Relaxed structures: Mg4TiSnO8

Biaxial strain was applied to Mg4TiSnO8 in the (001) plane. Positive strain is tensile. Indices refer to the conventional cell of the ordered crystal (P-1). The atoms and the rest of the lattice relaxed, so that the only stress is the imposed one.

Mg4TiSnO8 (P-1), -0.5% biaxial strain in the (001) plane, relaxed in r2SCAN (VASP):
{"group": "P-1", "cell": {"a": 5.667, "b": 5.974, "c": 6.02, "alpha": 65.18, "beta": 66.05, "gamma": 84.17}, "sites": [["Mg", "2i", 0.2853, 0.5618, 0.9172], ["Mg", "2i", 0.2891, 0.0559, 0.4176], ["O", "2i", 0.1004, 0.3688, 0.8359], ["O", "2i", 0.102, 0.8867, 0.316], ["O", "2i", 0.3208, 0.9278, 0.7646], ["O", "2i", 0.3274, 0.4194, 0.2581], ["Sn", "1g", 0, 0.5, 0.5], ["Ti", "1a", 0, 0, 0]]}

Mg4TiSnO8 (P-1), -0.5% biaxial strain in the (001) plane, relaxed in PBEsol (VASP):
{"group": "P-1", "cell": {"a": 5.69, "b": 5.979, "c": 6.025, "alpha": 65.17, "beta": 65.88, "gamma": 83.94}, "sites": [["Mg", "2i", 0.2843, 0.562, 0.9168], ["Mg", "2i", 0.2886, 0.0548, 0.4179], ["O", "2i", 0.0996, 0.3672, 0.8371], ["O", "2i", 0.1011, 0.8876, 0.3147], ["O", "2i", 0.321, 0.9287, 0.7653], ["O", "2i", 0.3277, 0.4192, 0.2579], ["Sn", "1g", 0, 0.5, 0.5], ["Ti", "1a", 0, 0, 0]]}

Mg4TiSnO8 (P-1), -1% biaxial strain in the (001) plane, relaxed in r2SCAN (VASP):
{"group": "P-1", "cell": {"a": 5.638, "b": 5.943, "c": 6.037, "alpha": 65.22, "beta": 66.11, "gamma": 84.17}, "sites": [["Mg", "2i", 0.2848, 0.5612, 0.919], ["Mg", "2i", 0.2886, 0.0551, 0.4195], ["O", "2i", 0.1004, 0.3696, 0.8353], ["O", "2i", 0.1023, 0.8875, 0.3154], ["O", "2i", 0.3214, 0.9285, 0.7646], ["O", "2i", 0.328, 0.4198, 0.2582], ["Sn", "1g", 0, 0.5, 0.5], ["Ti", "1a", 0, 0, 0]]}

Mg4TiSnO8 (P-1), -1% biaxial strain in the (001) plane, relaxed in PBEsol (VASP):
{"group": "P-1", "cell": {"a": 5.661, "b": 5.948, "c": 6.044, "alpha": 65.2, "beta": 65.93, "gamma": 83.95}, "sites": [["Mg", "2i", 0.2838, 0.5613, 0.9187], ["Mg", "2i", 0.288, 0.054, 0.4198], ["O", "2i", 0.0997, 0.368, 0.8364], ["O", "2i", 0.1015, 0.8884, 0.3141], ["O", "2i", 0.3216, 0.9294, 0.7653], ["O", "2i", 0.3283, 0.4195, 0.258], ["Sn", "1g", 0, 0.5, 0.5], ["Ti", "1a", 0, 0, 0]]}

Mg4TiSnO8 (P-1), -1.5% biaxial strain in the (001) plane, relaxed in r2SCAN (VASP):
{"group": "P-1", "cell": {"a": 5.61, "b": 5.914, "c": 6.054, "alpha": 65.24, "beta": 66.16, "gamma": 84.17}, "sites": [["Mg", "2i", 0.2842, 0.5606, 0.9209], ["Mg", "2i", 0.288, 0.0543, 0.4213], ["O", "2i", 0.1005, 0.3705, 0.8346], ["O", "2i", 0.1026, 0.8884, 0.3148], ["O", "2i", 0.322, 0.9292, 0.7647], ["O", "2i", 0.3286, 0.4202, 0.2584], ["Sn", "1g", 0, 0.5, 0.5], ["Ti", "1a", 0, 0, 0]]}

Mg4TiSnO8 (P-1), -1.5% biaxial strain in the (001) plane, relaxed in PBEsol (VASP):
{"group": "P-1", "cell": {"a": 5.633, "b": 5.918, "c": 6.061, "alpha": 65.22, "beta": 65.98, "gamma": 83.94}, "sites": [["Mg", "2i", 0.2833, 0.5607, 0.9206], ["Mg", "2i", 0.2875, 0.0531, 0.4217], ["O", "2i", 0.0998, 0.3689, 0.8357], ["O", "2i", 0.1019, 0.8893, 0.3134], ["O", "2i", 0.3222, 0.9301, 0.7654], ["O", "2i", 0.3289, 0.4199, 0.2582], ["Sn", "1g", 0, 0.5, 0.5], ["Ti", "1a", 0, 0, 0]]}

Mg4TiSnO8 (P-1), -1.5% biaxial strain in the (001) plane, other dimensions held, relaxed in r2SCAN (VASP):
{"group": "P-1", "cell": {"a": 5.61, "b": 5.913, "c": 5.977, "alpha": 65.4, "beta": 66.26, "gamma": 84.17}, "sites": [["Mg", "2i", 0.285, 0.5621, 0.9183], ["Mg", "2i", 0.2888, 0.056, 0.4189], ["O", "2i", 0.1004, 0.369, 0.8367], ["O", "2i", 0.102, 0.887, 0.3167], ["O", "2i", 0.3228, 0.9291, 0.7651], ["O", "2i", 0.3294, 0.4205, 0.2586], ["Sn", "1g", 0, 0.5, 0.5], ["Ti", "1a", 0, 0, 0]]}

Mg4TiSnO8 (P-1), -1.5% biaxial strain in the (001) plane, other dimensions held, relaxed in PBEsol (VASP):
{"group": "P-1", "cell": {"a": 5.633, "b": 5.918, "c": 5.981, "alpha": 65.4, "beta": 66.09, "gamma": 83.94}, "sites": [["Mg", "2i", 0.2842, 0.5623, 0.9178], ["Mg", "2i", 0.2884, 0.0548, 0.4191], ["O", "2i", 0.0998, 0.3674, 0.8378], ["O", "2i", 0.1012, 0.8878, 0.3154], ["O", "2i", 0.323, 0.93, 0.7658], ["O", "2i", 0.3297, 0.4202, 0.2585], ["Sn", "1g", 0, 0.5, 0.5], ["Ti", "1a", 0, 0, 0]]}
